Relaxed structures: LaPd2Ga3

One point defect at a time was put into LaPd2Ga3: Pd-on-Ga antisite; La vacancy; Ga interstitial. The perfect cell has 36 atoms. Its lattice was held, and the atoms relaxed.

LaPd2Ga3 (P6/mmm), relaxed in PBEsol:
{"group": "P6/mmm", "cell": {"a": 5.397, "c": 4.264}, "sites": [["Ga", "3g", 0, 0.5, 0.5], ["La", "1a", 0, 0, 0], ["Pd", "2c", "1/3", "2/3", 0]]}

A neutral Pd-on-Ga antisite in LaPd2Ga3 (P6/mmm), 36-atom cell, relaxed in PBEsol:
{"group": "C2/m", "cell": {"a": 16.19, "b": 9.347, "c": 10.092, "beta": 122.33}, "sites": [["Ga", "2b", 0, 0.5, 0], ["Ga", "4e", 0.25, 0.25, 0], ["Ga", "4f", 0.25, 0.25, 0.5], ["Ga", "4i", 0.1635, 0.5, 0.5001], ["Ga", "4i", 0.1663, 0, 0.9995], ["Ga", "8j", 0.0833, 0.2494, 0.0024], ["Ga", "8j", 0.0837, 0.2373, 0.4994], ["La", "4i", 0.0809, 0, 0.2483], ["La", "4i", 0.0842, 0.5, 0.7525], ["La", "4i", 0.2478, 0, 0.7499], ["Pd", "2c", 0, 0, 0.5], ["Pd", "8j", 0.0844, 0.3355, 0.2513], ["Pd", "8j", 0.0849, 0.1783, 0.7556], ["Pd", "8j", 0.2499, 0.3346, 0.7482]]}

A neutral La vacancy in LaPd2Ga3 (P6/mmm), 36-atom cell, relaxed in PBEsol:
{"group": "R-3m", "cell": {"a": 9.347, "c": 25.584}, "sites": [["Ga", "18h", 0.0003, 0.5002, 0.0812], ["Ga", "18h", 0.0014, 0.5007, 0.4157], ["Ga", "18h", 0.0032, 0.5016, 0.2503], ["La", "3b", 0, 0, 0.5], ["La", "6c", 0, 0, 0.1677], ["La", "6c", 0, 0, 0.3336], ["Pd", "18f", 0, 0.3209, 0], ["Pd", "18g", 0, 0.3357, 0.5]]}

A neutral Ga interstitial in LaPd2Ga3 (P6/mmm), 36-atom cell, relaxed in PBEsol:
{"group": "C2/m", "cell": {"a": 16.19, "b": 9.347, "c": 10.092, "beta": 122.33}, "sites": [["Ga", "2a", 0, 0, 0], ["Ga", "4e", 0.25, 0.25, 0], ["Ga", "4f", 0.25, 0.25, 0.5], ["Ga", "4i", 0.0746, 0.5, 0.4999], ["Ga", "4i", 0.1671, 0.5, 0.9942], ["Ga", "4i", 0.1757, 0, 0.5013], ["Ga", "8j", 0.0803, 0.2257, 0.5006], ["Ga", "8j", 0.0818, 0.2502, 0.9925], ["La", "4i", 0.0813, 0.5, 0.2209], ["La", "4i", 0.0853, 0, 0.7558], ["La", "4i", 0.2333, 0, 0.2207], ["Pd", "8j", 0.0787, 0.3425, 0.7363], ["Pd", "8j", 0.0842, 0.1702, 0.2531], ["Pd", "8j", 0.2492, 0.1706, 0.7501]]}
